Relaxed structures: SrZnSb2

One point defect at a time was put into SrZnSb2: Sr vacancy; Zn-on-Sb antisite (8-fold site). The perfect cell has 40 atoms. Its lattice was held, and the atoms relaxed.

A neutral Sr vacancy in SrZnSb2 (I4/mmm), 40-atom cell, relaxed in r2SCAN:
{"group": "I4", "cell": {"a": 9.828, "c": 23.197}, "sites": [["Sb", "2a", 0, 0, 0.52], ["Sb", "2a", 0, 0, 0.8777], ["Sb", "4b", 0, 0.5, 0.2003], ["Sb", "8c", 0.0963, 0.1959, 0.199], ["Sb", "8c", 0.0991, 0.7015, 0.0217], ["Sb", "8c", 0.1014, 0.2002, 0.6994], ["Sb", "8c", 0.1038, 0.6999, 0.3781], ["Sr", "2a", 0, 0, 0.3194], ["Sr", "8c", 0.0999, 0.6991, 0.8169], ["Sr", "8c", 0.1034, 0.6984, 0.5826], ["Zn", "4b", 0, 0.5, 0.4508], ["Zn", "8c", 0.0977, 0.2061, 0.45], ["Zn", "8c", 0.0982, 0.1962, 0.9517]]}

A neutral Sr vacancy in SrZnSb2 (I4/mmm), 40-atom cell, relaxed in PBEsol:
{"group": "I4", "cell": {"a": 9.753, "c": 22.428}, "sites": [["Sb", "2a", 0, 0, 0.5217], ["Sb", "2a", 0, 0, 0.8733], ["Sb", "4b", 0, 0.5, 0.1998], ["Sb", "8c", 0.0965, 0.1966, 0.198], ["Sb", "8c", 0.0976, 0.7057, 0.0254], ["Sb", "8c", 0.102, 0.2001, 0.6992], ["Sb", "8c", 0.1034, 0.6995, 0.3761], ["Sr", "2a", 0, 0, 0.3208], ["Sr", "8c", 0.0995, 0.6998, 0.5802], ["Sr", "8c", 0.1003, 0.6984, 0.8185], ["Zn", "4b", 0, 0.5, 0.4524], ["Zn", "8c", 0.0974, 0.1948, 0.9511], ["Zn", "8c", 0.0996, 0.208, 0.4506]]}

A neutral Zn-on-Sb antisite (8-fold site) in SrZnSb2 (I4/mmm), 40-atom cell, relaxed in r2SCAN:
{"group": "C2/m", "cell": {"a": 13.899, "b": 23.197, "c": 9.828, "beta": 135.0}, "sites": [["Sb", "2b", 0, 0.5, 0], ["Sb", "4h", 0, 0.18, 0.5], ["Sb", "4i", 0.0925, 0.5, 0.793], ["Sb", "4i", 0.097, 0, 0.8355], ["Sb", "4i", 0.1937, 0, 0.5911], ["Sb", "4i", 0.2228, 0.5, 0.6232], ["Sb", "8j", 0.0979, 0.3216, 0.2964], ["Sb", "8j", 0.1998, 0.1775, 0.1001], ["Sr", "4h", 0, 0.389, 0.5], ["Sr", "8j", 0.1039, 0.1178, 0.3113], ["Sr", "8j", 0.2027, 0.3896, 0.1012], ["Zn", "2a", 0, 0, 0], ["Zn", "4g", 0, 0.2496, 0], ["Zn", "8j", 0.1023, 0.2505, 0.8035], ["Zn", "8j", 0.2014, 0.2509, 0.6011]]}

A neutral Zn-on-Sb antisite (8-fold site) in SrZnSb2 (I4/mmm), 40-atom cell, relaxed in PBEsol:
{"group": "C2/m", "cell": {"a": 13.793, "b": 22.428, "c": 9.753, "beta": 135.0}, "sites": [["Sb", "2b", 0, 0.5, 0], ["Sb", "4h", 0, 0.1778, 0.5], ["Sb", "4i", 0.0907, 0.5, 0.7904], ["Sb", "4i", 0.0991, 0, 0.8321], ["Sb", "4i", 0.1926, 0, 0.5939], ["Sb", "4i", 0.2212, 0.5, 0.6232], ["Sb", "8j", 0.0979, 0.3246, 0.2962], ["Sb", "8j", 0.1995, 0.1744, 0.1], ["Sr", "4h", 0, 0.386, 0.5], ["Sr", "8j", 0.1031, 0.1193, 0.3102], ["Sr", "8j", 0.2023, 0.3868, 0.1009], ["Zn", "2a", 0, 0, 0], ["Zn", "4g", 0, 0.2494, 0], ["Zn", "8j", 0.1026, 0.2506, 0.8044], ["Zn", "8j", 0.2018, 0.2512, 0.6013]]}
